Tetragonal W5TaNi2 from first principles

W5TaNi2 was built from W5MoAl2 (P-4m2) by replacing Al by Ni, then replacing Mo by Ta.

Structure relaxed by r2SCAN in our DFT code. Relaxed separately: the hybrid HSE06 (our DFT code), PBEsol (our DFT code) and the machine-learned potential PET-OMat-S.

Computing times, on virtual CPUs of a shared AMD EPYC server
Method | k-points | One run
r2SCAN (our DFT code) | 8×8×8 | 1.8 min on 1 CPU
r2SCAN (VASP) | 8×8×8 | not given
PBEsol (our DFT code) | 8×8×8 | 70 s on 1 CPU
OFR2 (VASP) | 8×8×8 | not given
r2SCAN+rVV10 (our DFT code) | 8×8×8 | 55 s on 1 CPU
HSE06 (our DFT code) | 7×7×7 | 59 s on 6 CPUs
HSEsol (our DFT code) | 7×7×7 | 62 s on 6 CPUs
PET-OMat-S | n/a | under 1 s on 1 CPU
One run is the wall time to compute the 8-atom cell from scratch, at fixed geometry with those k-points, plus any analysis of its bands, orbitals and charges, which differs between methods.

The properties listed below are for a state with no moment on Ni. HSE06 tends to make a metal's bands too wide and its moments too large, so a GGA is often nearer to measurement. The density of states is a broadened average over interpolated bands, and can be 20% or more from the value at the Fermi level itself.

The crystal is tetragonal (P-4m2). Its primitive cell in extended XYZ format, in Å:
8
Lattice="4.9118 0 0 0 4.9118 0 0 0 4.926" pbc="T T T"
Ni 2.456 0 3.683
Ni 0 2.456 1.243
Ta 0 0 2.463
W 0 0 0
W 2.456 1.227 1.206
W 1.227 2.456 3.72
W 2.456 3.684 1.206
W 3.684 2.456 3.72

Method | Formation energy (eV/atom) | Volume per atom (Å³) | Bulk modulus (GPa) | Density of states at E_F (states/eV per atom)
r2SCAN | 0.141 | 14.86 | n/a | 1.13
HSE06 | 0.233 | 14.80 | n/a | 0.75
PBEsol | 0.096 | 14.67 | n/a | 1.15
PET-OMat-S | 0.097 | 15.16 | 263 | n/a

It has no band gap in r2SCAN, and the states at the Fermi level are mainly W d and Ni d. It has none in HSE06 or HSEsol either.

At 0 K, PET-OMat-S finds no imaginary vibration in a supercell of 64 atoms. In r2SCAN it is unstable against its elements.